Crystal record: Al2B2N3As (P-6m2)

The starting structure is that of BN (P-6m2), with 1/2 of the B replaced by Al and 1/4 of the N replaced by As in one ordered arrangement.

We optimised the atoms and lattice with plane-wave rev-vdW-DF2 in VASP, keeping the symmetry. We then ran the hybrid HSE06@PBE (GPAW) and r2SCAN (VASP) on the result.

Computing times, on virtual CPUs of a shared server
Method | k-points | One run
rev-vdW-DF2 (VASP) | 9×9×2 | not given
r2SCAN (VASP) | 9×9×2 | not given
HSE06@PBE (GPAW) | 5×5×1 | 56 s on 2 CPUs
One run is the wall time to compute the 8-atom cell from scratch, at fixed geometry with those k-points, plus any analysis of its bands, orbitals and charges, which differs between methods.

A machine-learned potential finds that this structure, once disturbed, distorts and gains at least 316 meV per atom.

The crystal is hexagonal (P-6m2). Its primitive cell in extended XYZ format, in Å:
8
Lattice="3.1018 0 0 -1.5509 2.6863 0 0 0 13.1231" pbc="T T T"
B 0 1.791 0
B 0 1.791 6.562
N 0 1.791 10.263
N 1.551 0.895 0
N 0 1.791 2.86
Al 0 0 10.284
Al 0 0 2.839
As 1.551 0.895 6.562

Al has 3 N at 1.79 Å.

Band gap (eV): rev-vdW-DF2 gives 0.63, HSE06@PBE gives 0.93, r2SCAN gives 0.82
Formation energy (eV/atom): rev-vdW-DF2 gives −0.182
Volume per atom (Å³): rev-vdW-DF2 gives 13.67
Harmonic-mean electron mass (m_e): rev-vdW-DF2 gives 0.158, r2SCAN gives 0.184
Harmonic-mean hole mass (m_e): rev-vdW-DF2 gives 0.16, r2SCAN gives 0.18

In rev-vdW-DF2 the gap is direct; the valence edge is mainly As p; the conduction edge is mainly B p. Local-orbital LDA in the program CP2K disagrees on the formation energy, giving −0.320 eV/atom.